Relaxed structures: SnSi3Ge4

Biaxial strain was applied to SnSi3Ge4 in the (111) plane. Positive strain is tensile. The atoms and the rest of the lattice relaxed, so that the only stress is the imposed one.

SnSi3Ge4 (P-43m), -0.75% biaxial strain in the (111) plane, relaxed in PBEsol (GPAW):
{"group": "R3m", "cell": {"a": 7.979, "c": 9.889}, "sites": [["Ge", "3a", 0, 0, 0.5115], ["Ge", "9b", 0.0145, 0.5073, 0.4954], ["Si", "9b", 0.1669, 0.3338, 0.5835], ["Sn", "3a", 0, 0, 0.2516]]}

SnSi3Ge4 (P-43m), -1.5% biaxial strain in the (111) plane, relaxed in PBEsol (GPAW):
{"group": "R3m", "cell": {"a": 7.919, "c": 9.926}, "sites": [["Ge", "3a", 0, 0, 0.5119], ["Ge", "9b", 0.014, 0.507, 0.4945], ["Si", "9b", 0.1672, 0.3344, 0.5837], ["Sn", "3a", 0, 0, 0.2534]]}

SnSi3Ge4 (P-43m), -2.25% biaxial strain in the (111) plane, relaxed in PBEsol (GPAW):
{"group": "R3m", "cell": {"a": 7.859, "c": 9.964}, "sites": [["Ge", "3a", 0, 0, 0.0127], ["Ge", "9b", 0.0132, 0.5066, 0.9935], ["Si", "9b", 0.1676, 0.3353, 0.0837], ["Sn", "3a", 0, 0, 0.7556]]}

SnSi3Ge4 (P-43m), -2.25% biaxial strain in the (111) plane, other dimensions held, relaxed in PBEsol (GPAW):
{"group": "R3m", "cell": {"a": 7.859, "c": 9.847}, "sites": [["Ge", "3a", 0, 0, 0.0126], ["Ge", "9b", 0.0139, 0.507, 0.9942], ["Si", "9b", 0.1674, 0.3347, 0.0836], ["Sn", "3a", 0, 0, 0.754]]}
